Relaxed structures: TaNbN2

One point defect at a time was put into TaNbN2: Nb vacancy (site 1 of 2); Nb-on-Ta antisite (site 1 of 2); Nb-on-Ta antisite (site 2 of 2). The perfect cell has 24 atoms. Its lattice was held, and the atoms relaxed.

TaNbN2 (Pmm2), relaxed in PBEsol (VASP):
{"group": "Pmm2", "cell": {"a": 2.93, "b": 8.596, "c": 5.074}, "sites": [["N", "1b", 0, 0.5, 0.3296], ["N", "1d", 0.5, 0.5, 0.837], ["N", "2g", 0, 0.1672, 0.3335], ["N", "2h", 0.5, 0.1662, 0.8332], ["Nb", "1c", 0.5, 0, 0.1674], ["Nb", "2g", 0, 0.3339, 0.6675], ["Ta", "1a", 0, 0, 0.6659], ["Ta", "2h", 0.5, 0.3328, 0.1659]]}

A neutral Nb vacancy (site 1 of 2) in TaNbN2 (Pmm2), 24-atom cell, relaxed in PBEsol (VASP):
{"group": "Amm2", "cell": {"a": 8.596, "b": 5.861, "c": 10.148}, "sites": [["N", "2b", 0.5, 0, 0.1684], ["N", "2b", 0.5, 0, 0.6706], ["N", "4c", 0.1616, 0, 0.1663], ["N", "4c", 0.1692, 0, 0.6588], ["N", "4e", 0.5, 0.2475, 0.9142], ["N", "8f", 0.1704, 0.2385, 0.4208], ["Nb", "2a", 0, 0, 0.3384], ["Nb", "8f", 0.3339, 0.248, 0.5832], ["Ta", "4c", 0.32, 0, 0.833], ["Ta", "4c", 0.3327, 0, 0.3344], ["Ta", "4d", 0, 0.241, 0.5798]]}

A neutral Nb-on-Ta antisite (site 1 of 2) in TaNbN2 (Pmm2), 24-atom cell, relaxed in PBEsol (VASP):
24
Lattice="-5.8605 0 0 2.9303 0 5.0741 0 8.5957 0" pbc="T T T"
N -4.395 1.43 0.846
N -4.395 4.296 0.827
N -1.465 4.3 0.836
N -4.395 7.167 0.847
N -1.465 7.167 0.846
N -1.465 1.426 0.856
Ta -2.93 0 1.695
Ta 0 0 1.695
Nb -2.927 2.87 1.689
Nb -0.003 2.87 1.689
Nb -2.93 5.726 1.687
Nb 0 5.726 1.687
N -2.922 1.434 3.377
N -0.008 1.434 3.377
N -2.923 4.3 3.397
N -0.008 4.3 3.397
N -2.931 7.159 3.382
N 0.001 7.159 3.382
Nb -1.465 -0.001 4.225
Nb 1.465 0.004 4.225
Ta -1.465 2.861 4.228
Nb 1.465 2.861 4.232
Ta -1.465 5.736 4.232
Ta 1.465 5.731 4.233

A neutral Nb-on-Ta antisite (site 2 of 2) in TaNbN2 (Pmm2), 24-atom cell, relaxed in PBEsol (VASP):
{"group": "Amm2", "cell": {"a": 8.596, "b": 5.861, "c": 10.148}, "sites": [["N", "2b", 0.5, 0, 0.1648], ["N", "2b", 0.5, 0, 0.6649], ["N", "4c", 0.167, 0, 0.1668], ["N", "4c", 0.1675, 0, 0.6659], ["N", "4e", 0.5, 0.2499, 0.9184], ["N", "8f", 0.1665, 0.2486, 0.417], ["Nb", "2a", 0, 0, 0.833], ["Nb", "4c", 0.3334, 0, 0.8337], ["Nb", "4c", 0.3339, 0, 0.3337], ["Nb", "4d", 0, 0.2494, 0.5835], ["Ta", "2a", 0, 0, 0.3334], ["Ta", "8f", 0.3329, 0.25, 0.5829]]}
